Crystal record: NaBiCl6 (R-3)

This crystal was modelled from NaBiF6 (R-3) by replacing F by Cl.

Method
We optimised the atoms and lattice with plane-wave PBE in VASP, keeping the symmetry. We then ran the hybrid HSE06@PBE (GPAW) and LAK (VASP) on the result. For comparison we relaxed it with the machine-learned potential PET-MAD-S 1.6.

Computing times, on virtual CPUs of a shared server
Method | k-points | One run
PBE (VASP) | 4×4×4 | not given
LAK (VASP) | 4×4×4 | not given
HSE06@PBE (GPAW) | 2×2×2 | 63 s on 2 CPUs
PET-MAD-S 1.6 | n/a | under 1 s on 1 CPU
One run is the wall time to compute the 8-atom cell from scratch, at fixed geometry with those k-points, plus any analysis of its bands, orbitals and charges, which differs between methods.

Spin-orbit coupling is left out of the properties listed below, though the crystal holds Bi.

Structure
data_NaBiCl6
_symmetry_space_group_name_H-M 'R-3'
_symmetry_Int_Tables_number 148
_cell_length_a 6.726
_cell_length_b 6.726
_cell_length_c 18.478
_cell_angle_alpha 90
_cell_angle_beta 90
_cell_angle_gamma 120
loop_
_atom_site_label
_atom_site_fract_x
_atom_site_fract_y
_atom_site_fract_z
Cl1 0.3176 0.0214 0.0788
Na1 0 0 0.5
Bi1 0 0 0

Na has 6 Cl at 2.93 Å; Bi has 6 Cl at 2.53 Å.

Properties
Property | Method and value
Band gap (eV) | PBE gives 0.79, HSE06@PBE gives 1.91, LAK gives 1.03
Formation energy (eV/atom) | PBE gives −0.838, PET-MAD-S 1.6 gives −1.023
Volume per atom (Å³) | PBE gives 30.17, PET-MAD-S 1.6 gives 27.68
Bulk modulus (GPa) | PBE gives 9, PET-MAD-S 1.6 gives 14
Harmonic-mean electron mass (m_e) | PBE gives 0.973, LAK gives 1.096
Shear modulus (GPa) | PBE gives 4, PET-MAD-S 1.6 gives 8

In PBE the gap is indirect; the valence edge is mainly Cl p; the conduction edge is mainly Cl p and Bi s.

Stability
At 0 K, PBE finds no imaginary vibration at the zone centre.